Crystal record: TaSi3C3Sn (P3m1)

This crystal was modelled from GeSi3C3Sn (P3m1; itself made from SiC by substitution) by replacing Ge by Ta.

Method
The geometry is from PBEsol (VASP, 520 eV cutoff) under symmetry constraints. Values from the machine-learned potential PET-OMAD-S follow a separate relaxation.

Computing times, on virtual CPUs of a shared server
Method | k-points | One run
PBEsol (VASP) | 14×14×4 | 3 min on 2 CPUs
r2SCAN+rVV10 (VASP) | 14×14×4 | 6.8 min on 4 CPUs
PET-OMAD-S | n/a | under 1 s on 1 CPU
One run is the wall time to compute the 8-atom cell from scratch, at fixed geometry with those k-points, plus any analysis of its bands, orbitals and charges, which differs between methods.

A machine-learned potential finds that this structure, once disturbed, distorts and gains at least 128 meV per atom. The density of states is a broadened average over interpolated bands, and can be 20% or more from the value at the Fermi level itself. The formation energy's elemental references include diamond-cubic C.

Properties
Method | Formation energy (eV/atom) | Volume per atom (Å³) | Density of states at E_F (states/eV per atom)
PBEsol | 0.391 | 13.72 | 0.50
PET-OMAD-S | 0.355 | 13.71 | n/a

It has no band gap in PBEsol.

Stability
At 0 K, PET-OMAD-S finds it unstable, with imaginary vibration at the zone centre (down to 33i cm⁻¹). In PBEsol it is unstable against its elements.

Structure
The crystal is trigonal, P3m1 (No. 156), with a = 3.155 Å, c = 12.735 Å. Its sites are C 1c (2/3, 1/3, 0.7758), 1a (0, 0, 0.5280), 1a (0, 0, 0.9694); Si 1c (2/3, 1/3, 0.9196), 1b (1/3, 2/3, 0.4780), 1a (0, 0, 0.1157); Ta 1b (1/3, 2/3, 0.2670); Sn 1a (0, 0, 0.6986).